Orthorhombic Ru3Co2Ni from first principles

This crystal was modelled from Fe3Co2Ni (Cmmm; itself made from CoFe by substitution) by replacing Fe by Ru.

Method
VASP relaxed the cell in PBEsol, with PBE PAW potentials (Co, Ni, Ru_pv), a 500 eV cutoff, Gaussian smearing of 0.1 eV. A copy was also relaxed with the machine-learned potential PET-OMat-S.

Computing times, on virtual CPUs of a shared server
Method | k-points | One run
PBEsol (VASP) | 10×10×12 | 3.1 min on 8 CPUs
PET-OMat-S | n/a | under 1 s on 1 CPU
One run is the wall time to compute the 6-atom cell from scratch, at fixed geometry with those k-points, plus any analysis of its bands, orbitals and charges, which differs between methods.

The cell's proportions changed by 24% as it relaxed. The density of states is a broadened average over interpolated bands, and can be 20% or more from the value at the Fermi level itself. Bulk Ru3Co2Ni was computed with parallel spins. At its relaxed geometry under PBEsol, one antiparallel start ends about 35 meV per magnetic atom higher, and no other order was tried.

Properties
Property | Method and value
Formation energy (eV/atom) | PBEsol gives 0.160, PET-OMat-S gives 0.175
Spin moment per atom (μB) | PBEsol gives 0.33
Volume per atom (Å³) | PBEsol gives 11.82, PET-OMat-S gives 12.25
Bulk modulus (GPa) | PET-OMat-S gives 234
Density of states at E_F (states/eV per atom) | PBEsol gives 1.25

It has no band gap in PBEsol, and the states at the Fermi level are mainly Ru d and Co d.

Stability
At 0 K, PET-OMat-S finds no imaginary vibration in a supercell of 48 atoms. In PBEsol it is unstable against its elements.

Structure
The crystal is orthorhombic, Cmmm (No. 65), with a = 3.626 Å, b = 10.888 Å, c = 3.593 Å. Its sites are Ru 2a (0, 0, 0), 4i (0, 0.3329, 0); Co 4j (0, 0.1692, 1/2); Ni 2c (0, 1/2, 1/2).